HfNbRuCu (Pmmm)

HfNbRuCu was built from TaNbRuCu (P2/m; itself made from TaRu by substitution) by replacing Ta by Hf.

Method
We optimised the atoms and lattice with plane-wave r2SCAN, keeping the symmetry. For comparison we relaxed it with the hybrid HSE06.

Computing times, on virtual CPUs of a shared AMD EPYC server
Method | k-points | One run
r2SCAN | 8×12×8 | 92 s on 1 CPU
r2SCAN+rVV10 | 8×12×8 | 97 s on 1 CPU
HSE06 | 7×10×7 | 52 s on 4 CPUs
PBEsol+DMFT (w2dynamics) | 12×8×8 | not given
One run is the wall time to compute the 4-atom cell from scratch, at fixed geometry with those k-points, plus any analysis of its bands, orbitals and charges, which differs between methods. DMFT's k-points and times are for primitive cells, which can have fewer atoms, and one run covers its bands and all the iterations of its loop.

The cell's proportions changed by 33% as it relaxed. The plasma energy is the unscreened one, from the bands' slopes on the Fermi surface, which was sampled on a fine grid of its own, and not on the k-mesh. It is not the plasmon's energy, which is shifted by transitions between bands. Among metals that have been measured, Drude fits to optical data mostly come within 10% of such values for simple and noble metals. They are up to about 40% lower for transition metals and their compounds, and lower still for strongly correlated ones. The mean over directions is a root mean square. Spin-orbit coupling can matter with Hf: in tests on metals with 5d elements, it lowered the plasma energy by 5% typically and 17% at most. The product ρλ of resistivity and mean free path follows from the Fermi surface alone, which was sampled on a fine grid of its own, and not on the k-mesh. It assumes one mean free path λ for all electrons, and gives neither ρ nor λ by itself. The smaller it is, the less resistivity a thin film's or wire's surfaces add. As a guide to real films it is rough: among metals that have been measured, fits to resistivity against thickness match it for some, and are larger for most, at times tenfold. The mean over directions is a harmonic one. Spin-orbit coupling can matter with Hf: in tests on W and Pt, it raised ρλ by 10 to 25%. HSE06 tends to make a metal's bands too wide and its moments too large, so a GGA is often nearer to measurement.

Structure
{"space_group": "Pmmm (No. 47)", "abc_angstrom": [3.148, 4.477, 4.577], "angles": [90, 90, 90], "sites": [["Cu", "1g", 0, 0.5, 0.5], ["Nb", "1f", 0.5, 0.5, 0], ["Ru", "1a", 0, 0, 0], ["Hf", "1d", 0.5, 0, 0.5]]}

Properties
Method | Formation energy (eV/atom) | Volume per atom (Å³) | Drude plasma energy (mean over directions), in eV | Resistivity times mean free path, ρλ (mean over directions), in 10⁻¹⁶ Ω m²
r2SCAN | −0.239 | 16.13 | 4.85 | 11.46
HSE06 | −0.283 | 16.13 | n/a | n/a

It has no band gap in r2SCAN, and the states at the Fermi level are mainly Nb d and Hf d. It has none in HSE06 either. Dynamical mean-field theory (PBEsol+DMFT in w2dynamics; U = 3 eV and J = 0.48 eV on Nb d; U = 4.7 eV and J = 0.62 eV on Ru d) describes the paramagnet at 600 K. Such results depend on U and J. The paramagnet is a Fermi liquid. It has a mass enhancement of 1.1 and no large unscreened d moment.

Stability
At 0 K, PBEsol in a DFT program finds it unstable, with imaginary vibration at the zone centre (down to 66i cm⁻¹).